Relaxed structures: Cr3Se8

One point defect at a time was put into Cr3Se8: Cr vacancy; Se-on-Cr antisite; Se vacancy (4-fold site). The perfect cell has 33 atoms. Its lattice was held, and the atoms relaxed.

Cr3Se8 (R-3), spin-polarized, relaxed in PBEsol:
{"group": "R-3", "cell": {"a": 8.392, "c": 10.627}, "sites": [["Cr", "9d", 0, 0.5, 0.5], ["Se", "6c", 0, 0, 0.1275], ["Se", "18f", 0.0095, 0.257, 0.3697]]}

A neutral Cr vacancy in Cr3Se8 (R-3), 33-atom cell, spin-polarized, relaxed in PBEsol:
{"group": "P-1", "cell": {"a": 8.392, "b": 8.392, "c": 10.627, "alpha": 90.0, "beta": 90.0, "gamma": 120.0}, "sites": [["Cr", "1a", 0, 0, 0], ["Cr", "1e", 0.5, 0.5, 0], ["Cr", "2i", 0.1662, 0.8325, 0.3358], ["Cr", "2i", 0.1695, 0.3335, 0.3323], ["Cr", "2i", 0.3309, 0.6674, 0.6677], ["Se", "2i", 0.0025, 0.5028, 0.3811], ["Se", "2i", 0.0128, 0.7595, 0.8678], ["Se", "2i", 0.081, 0.9258, 0.5395], ["Se", "2i", 0.0875, 0.1791, 0.7992], ["Se", "2i", 0.2456, 0.4951, 0.8704], ["Se", "2i", 0.2486, 0.7428, 0.1408], ["Se", "2i", 0.3203, 0.9068, 0.7917], ["Se", "2i", 0.333, 0.1637, 0.0447], ["Se", "2i", 0.3352, 0.166, 0.2785], ["Se", "2i", 0.3434, 0.421, 0.5358], ["Se", "2i", 0.4127, 0.5927, 0.2027], ["Se", "2i", 0.4229, 0.8426, 0.4648]]}

A neutral Se-on-Cr antisite in Cr3Se8 (R-3), 33-atom cell, spin-polarized, relaxed in PBEsol:
{"group": "P-1", "cell": {"a": 8.392, "b": 8.392, "c": 10.627, "alpha": 90.0, "beta": 90.0, "gamma": 120.0}, "sites": [["Cr", "1a", 0, 0, 0], ["Cr", "1e", 0.5, 0.5, 0], ["Cr", "2i", 0.1659, 0.8339, 0.3353], ["Cr", "2i", 0.1693, 0.3338, 0.3334], ["Cr", "2i", 0.3331, 0.6676, 0.6656], ["Se", "1d", 0.5, 0, 0], ["Se", "2i", 0.0006, 0.5019, 0.3752], ["Se", "2i", 0.013, 0.7653, 0.8692], ["Se", "2i", 0.076, 0.9189, 0.5382], ["Se", "2i", 0.0794, 0.1765, 0.799], ["Se", "2i", 0.2307, 0.7247, 0.1379], ["Se", "2i", 0.257, 0.4981, 0.8691], ["Se", "2i", 0.3169, 0.1807, 0.0418], ["Se", "2i", 0.3174, 0.9157, 0.778], ["Se", "2i", 0.3353, 0.1644, 0.2945], ["Se", "2i", 0.3434, 0.4232, 0.5369], ["Se", "2i", 0.412, 0.5893, 0.2018], ["Se", "2i", 0.418, 0.8424, 0.463]]}

A neutral Se vacancy (4-fold site) in Cr3Se8 (R-3), 33-atom cell, spin-polarized, relaxed in PBEsol:
{"group": "P3", "cell": {"a": 8.392, "c": 10.627}, "sites": [["Cr", "3d", 0.0001, 0.4985, 0.5003], ["Cr", "3d", 0.1684, 0.8265, 0.8377], ["Cr", "3d", 0.3308, 0.1665, 0.1645], ["Se", "1a", 0, 0, 0.0918], ["Se", "1b", "1/3", "2/3", 0.5369], ["Se", "1b", "1/3", "2/3", 0.7948], ["Se", "1c", "2/3", "1/3", 0.2045], ["Se", "1c", "2/3", "1/3", 0.4611], ["Se", "3d", 0.0097, 0.7542, 0.3682], ["Se", "3d", 0.0769, 0.6519, 0.039], ["Se", "3d", 0.0843, 0.4075, 0.2966], ["Se", "3d", 0.2515, 0.0096, 0.6376], ["Se", "3d", 0.4123, 0.3255, 0.7062], ["Se", "3d", 0.4188, 0.0793, 0.9626]]}
